TlInCl6 (C2)

This crystal was built from InCl3 (C2/m) by replacing 50% of the In by Tl in an ordered pattern.

We optimised the atoms and lattice with plane-wave HSE06+D3 in VASP, keeping the symmetry. For comparison we relaxed it with r2SCAN+D3(BJ) (VASP) and the machine-learned potential PET-OMat-S+D3(BJ).

Computing times, on virtual CPUs of a shared Intel Xeon server
Method | k-points | One run
HSE06+D3 (VASP) | 2×2×2 | not given
r2SCAN+D3(BJ) (VASP) | 5×5×4 | not given
r2SCAN (GPAW) | 5×5×4 | 7 min on 4 CPUs
DD-r2SCANH (VASP) | 3×3×3 | not given
HSE06+BSE (VASP) | 5×5×4 | not given
PET-OMat-S+D3(BJ) | n/a | under 1 s on 1 CPU
One run is the wall time to compute the 8-atom cell from scratch, at fixed geometry with those k-points, plus any analysis of its bands, orbitals and charges, which differs between methods. One run of DD-r2SCANH (VASP) leaves out the run for its permittivity. Semilocal runs correct the energies, forces and stresses of HSE06+D3 (VASP) for a coarse k-mesh, and a single run's time leaves them out. The time of a method with +BSE in its name includes its semilocal bands and screening, but not the run whose gap it borrows.

Spin-orbit coupling is left out of the properties listed below, though the crystal holds Tl. HSE06+D3 (VASP): In tests on layered crystals, this functional mostly had a layer's own lattice within 1%, but put the layers 2 to 3% too far apart. The HSE06+D3 k-mesh is coarse, which can put its gap about 0.1 eV off.

Property | HSE06+D3 | r2SCAN+D3(BJ) | PET-OMat-S+D3(BJ)
Band gap (eV) | 3.79 | 2.82 | n/a
Formation energy (eV/atom) | n/a | −1.168 | −1.194
Volume per atom (Å³) | 28.55 | 27.16 | 27.57
Bulk modulus (GPa) | 9 | 16 | 14
Harmonic-mean electron mass (m_e) | n/a | 0.841 | n/a
Shear modulus (GPa) | 6 | 8 | 7

In HSE06+D3 the gap is indirect; the valence edge is mainly Cl p; the conduction edge is mainly Tl s and Cl p. The hybrid DD-r2SCANH in the program VASP disagrees on the band gap, giving 5.01 eV. Excitons were added by the Bethe-Salpeter equation (HSE06+BSE, in VASP), on r2SCAN bands moved rigidly to the gap of HSE06+D3. In tests, such excitons' binding energies lay 10 to 90% above those of published calculations. The ions are held still. In a polar crystal their screening weakens the real binding, at times severalfold if it is well under 1 eV. HSE06's gap is often 1 to 3 eV too narrow in a wide-gap crystal, and about 1 eV in a thin film, which puts the excitons too low by as much, and an index up to 15% too high. In HSE06+BSE, the lowest direct exciton's binding energy is 1.35 eV and the lowest bright exciton's energy is 2.72 eV. The binding energy counts from the smallest direct gap, and that exciton is dark or weak.

At 0 K, rev-vdW-DF2 in the program VASP finds no imaginary vibration at the zone centre.

The crystal is monoclinic (C2). Its primitive cell in extended XYZ format, in Å:
8
Lattice="3.2717 -5.6656 -0.002 3.2717 5.6656 -0.002 -2.1287 0 6.1629" pbc="T T T"
Cl 0.933 -0.045 1.466
Cl 3.482 -0.045 4.693
Cl 0.022 2.034 4.711
Cl 4.47 -1.987 1.441
Cl 4.393 2.034 1.448
Cl -0.056 -1.987 4.718
Tl 3.272 -3.782 -0.002
In 3.272 3.778 -0.002

Tl has 6 Cl at 2.60 Å; In has 6 Cl at 2.53 Å.